BaPbCrNbO6 (F-43m)

BaPbCrNbO6 was built from SrSnCrNbO6 (F-43m) by replacing Sn by Pb, then replacing Sr by Ba.

Method
VASP relaxed the cell in PBE, with PBE PAW potentials (O, Cr_pv, Nb_sv, Ba_sv, Pb_d), a 520 eV cutoff, Gaussian smearing of 0.02 eV. That geometry also served for the hybrid PBE0 (VASP). A copy was also relaxed with the machine-learned potential PET-OMat-S.

Computing times, on virtual CPUs of a shared server
Method | k-points | One run
PBE (VASP) | 6×6×6 | 3.5 min on 2 CPUs
r2SCAN (VASP) | 6×6×6 | 35 min on 2 CPUs
PBE0 (VASP) | 3×3×3 | 13 min on 6 CPUs
PET-OMat-S | n/a | under 1 s on 1 CPU
One run is the wall time to compute the 10-atom cell from scratch, at fixed geometry with those k-points, plus any analysis of its bands, orbitals and charges, which differs between methods.

The PBE0 k-mesh misses a band edge, which was reached by a step of 0.12 eV along the PBE bands. Spin-orbit coupling is left out of the properties listed below, though the crystal holds Pb. The spins were started parallel, and another order may lie lower.

Structure
data_BaPbCrNbO6
_symmetry_space_group_name_H-M 'F-43m'
_symmetry_Int_Tables_number 216
_cell_length_a 8.055
_cell_length_b 8.055
_cell_length_c 8.055
_cell_angle_alpha 90
_cell_angle_beta 90
_cell_angle_gamma 90
loop_
_atom_site_label
_atom_site_fract_x
_atom_site_fract_y
_atom_site_fract_z
O1 0 0 0.2504
Cr1 0 0 0
Ba1 0.25 0.25 0.75
Nb1 0 0 0.5
Pb1 0.25 0.25 0.25

Properties
Property | Method and value
Band gap (eV) | PBE gives 0.89, PBE0 gives 4.10
Formation energy (eV/atom) | PBE gives −2.312
Spin moment per atom (μB) | PBE gives 0.30, PBE0 gives 0.30
Volume per atom (Å³) | PBE gives 13.07, PET-OMat-S gives 13.35
Harmonic-mean electron mass (m_e) | PBE gives 0.618

In PBE the valence edge is mainly Cr d; the conduction edge is mainly Nb d and Cr d.

Stability
At 0 K, PET-OMat-S finds it unstable, with imaginary vibration at the zone centre (down to 37i cm⁻¹).